Relaxed structures: Ga2Al3P2Sb3

In Ga2Al3P2Sb3, a fraction x of the Al atoms was replaced by In. Every composition used one cell of 20 atoms with 6 of these sites, and the atoms and the lattice relaxed.

Ga2Al3P2Sb3 (Cm), relaxed in r2SCAN (VASP):
{"group": "Cm", "cell": {"a": 7.18, "b": 4.158, "c": 17.216, "beta": 97.9}, "sites": [["Al", "2a", 0.0007, 0, 0.001], ["Al", "2a", 0.0951, 0.5, 0.7853], ["Al", "2a", 0.2978, 0.5, 0.3929], ["Ga", "2a", 0.2021, 0, 0.6073], ["Ga", "2a", 0.4051, 0, 0.2148], ["P", "2a", 0.2486, 0, 0.7464], ["P", "2a", 0.4513, 0, 0.3539], ["Sb", "2a", 0.0524, 0, 0.157], ["Sb", "2a", 0.1474, 0.5, 0.9419], ["Sb", "2a", 0.3495, 0.5, 0.5495]]}

Ga2Al3P2Sb3 (Cm), relaxed in PBEsol (VASP):
{"group": "Cm", "cell": {"a": 7.16, "b": 4.152, "c": 17.17, "beta": 97.87}, "sites": [["Al", "2a", 0.0007, 0, 0.0012], ["Al", "2a", 0.095, 0.5, 0.7849], ["Al", "2a", 0.2977, 0.5, 0.3928], ["Ga", "2a", 0.2024, 0, 0.6073], ["Ga", "2a", 0.4051, 0, 0.2151], ["P", "2a", 0.2486, 0, 0.7463], ["P", "2a", 0.4513, 0, 0.3542], ["Sb", "2a", 0.0523, 0, 0.1573], ["Sb", "2a", 0.1472, 0.5, 0.9415], ["Sb", "2a", 0.3497, 0.5, 0.5495]]}

Ga4Al5InP4Sb6 (Cm), relaxed in PBEsol (VASP):
{"group": "Cm", "cell": {"a": 34.359, "b": 4.173, "c": 7.194, "beta": 94.15}, "sites": [["Al", "2a", 0.0004, 0.5, 0.4993], ["Al", "2a", 0.1966, 0.5, 0.8987], ["Al", "2a", 0.1973, 0, 0.3987], ["Al", "2a", 0.3907, 0, 0.796], ["Al", "2a", 0.3914, 0.5, 0.2986], ["Ga", "2a", 0.1085, 0, 0.6991], ["Ga", "2a", 0.1092, 0.5, 0.2069], ["Ga", "2a", 0.3028, 0.5, 0.601], ["Ga", "2a", 0.3034, 0, 0.1008], ["In", "2a", 0.0018, 0, 0.0009], ["P", "2a", 0.1777, 0, 0.7242], ["P", "2a", 0.1782, 0.5, 0.2276], ["P", "2a", 0.3717, 0.5, 0.6244], ["P", "2a", 0.3726, 0, 0.1246], ["Sb", "2a", 0.0785, 0.5, 0.5267], ["Sb", "2a", 0.0826, 0, 0.0274], ["Sb", "2a", 0.2746, 0.5, 0.9254], ["Sb", "2a", 0.2749, 0, 0.4244], ["Sb", "2a", 0.4678, 0, 0.8111], ["Sb", "2a", 0.4693, 0.5, 0.3343]]}

Ga4Al3In3P4Sb6 (Cm), relaxed in PBEsol (VASP):
{"group": "Cm", "cell": {"a": 34.707, "b": 4.231, "c": 7.302, "beta": 94.16}, "sites": [["Al", "2a", 0.0025, 0.5, 0.5048], ["Al", "2a", 0.1954, 0.5, 0.8995], ["Al", "2a", 0.3907, 0, 0.7972], ["Ga", "2a", 0.1069, 0.5, 0.2019], ["Ga", "2a", 0.1085, 0, 0.7021], ["Ga", "2a", 0.3025, 0, 0.0949], ["Ga", "2a", 0.3033, 0.5, 0.6084], ["In", "2a", 0.001, 0, 0.9952], ["In", "2a", 0.198, 0, 0.3973], ["In", "2a", 0.3926, 0.5, 0.2998], ["P", "2a", 0.175, 0.5, 0.2123], ["P", "2a", 0.1767, 0, 0.737], ["P", "2a", 0.3708, 0, 0.1097], ["P", "2a", 0.3714, 0.5, 0.6402], ["Sb", "2a", 0.0801, 0.5, 0.5285], ["Sb", "2a", 0.0811, 0, 0.0243], ["Sb", "2a", 0.273, 0.5, 0.926], ["Sb", "2a", 0.2789, 0, 0.426], ["Sb", "2a", 0.4676, 0, 0.8086], ["Sb", "2a", 0.4739, 0.5, 0.3365]]}

Ga4AlIn5P4Sb6 (Cm), relaxed in PBEsol (VASP):
{"group": "Cm", "cell": {"a": 35.081, "b": 4.295, "c": 7.415, "beta": 94.17}, "sites": [["Al", "2a", 0.0022, 0, 0.0001], ["Ga", "2a", 0.1061, 0.5, 0.1993], ["Ga", "2a", 0.1068, 0, 0.7051], ["Ga", "2a", 0.3024, 0, 0.1011], ["Ga", "2a", 0.3031, 0.5, 0.6008], ["In", "2a", 0.0028, 0.5, 0.502], ["In", "2a", 0.1959, 0, 0.3986], ["In", "2a", 0.1967, 0.5, 0.8985], ["In", "2a", 0.3921, 0.5, 0.2959], ["In", "2a", 0.3929, 0, 0.799], ["P", "2a", 0.1735, 0.5, 0.2229], ["P", "2a", 0.174, 0, 0.7261], ["P", "2a", 0.3696, 0, 0.1232], ["P", "2a", 0.3706, 0.5, 0.6236], ["Sb", "2a", 0.0789, 0, 0.0264], ["Sb", "2a", 0.0824, 0.5, 0.5273], ["Sb", "2a", 0.2768, 0, 0.4262], ["Sb", "2a", 0.2771, 0.5, 0.9252], ["Sb", "2a", 0.4723, 0.5, 0.3123], ["Sb", "2a", 0.4737, 0, 0.8364]]}

Ga2In3P2Sb3 (Cm), relaxed in r2SCAN (VASP):
{"group": "Cm", "cell": {"a": 7.484, "b": 4.339, "c": 17.879, "beta": 97.89}, "sites": [["Ga", "2a", 0.2015, 0, 0.6045], ["Ga", "2a", 0.4053, 0, 0.2156], ["In", "2a", 0.0024, 0, 0.0061], ["In", "2a", 0.094, 0.5, 0.7823], ["In", "2a", 0.2981, 0.5, 0.3937], ["P", "2a", 0.2458, 0, 0.738], ["P", "2a", 0.4497, 0, 0.3491], ["Sb", "2a", 0.0549, 0, 0.1651], ["Sb", "2a", 0.1472, 0.5, 0.9418], ["Sb", "2a", 0.3511, 0.5, 0.5539]]}

Ga2In3P2Sb3 (Cm), relaxed in PBEsol (VASP):
{"group": "Cm", "cell": {"a": 7.433, "b": 4.332, "c": 17.789, "beta": 97.76}, "sites": [["Ga", "2a", 0.2016, 0, 0.6042], ["Ga", "2a", 0.4053, 0, 0.2162], ["In", "2a", 0.0041, 0, 0.0067], ["In", "2a", 0.094, 0.5, 0.7809], ["In", "2a", 0.2978, 0.5, 0.3937], ["P", "2a", 0.2458, 0, 0.7381], ["P", "2a", 0.4493, 0, 0.3499], ["Sb", "2a", 0.0543, 0, 0.1654], ["Sb", "2a", 0.1468, 0.5, 0.9411], ["Sb", "2a", 0.3509, 0.5, 0.5538]]}
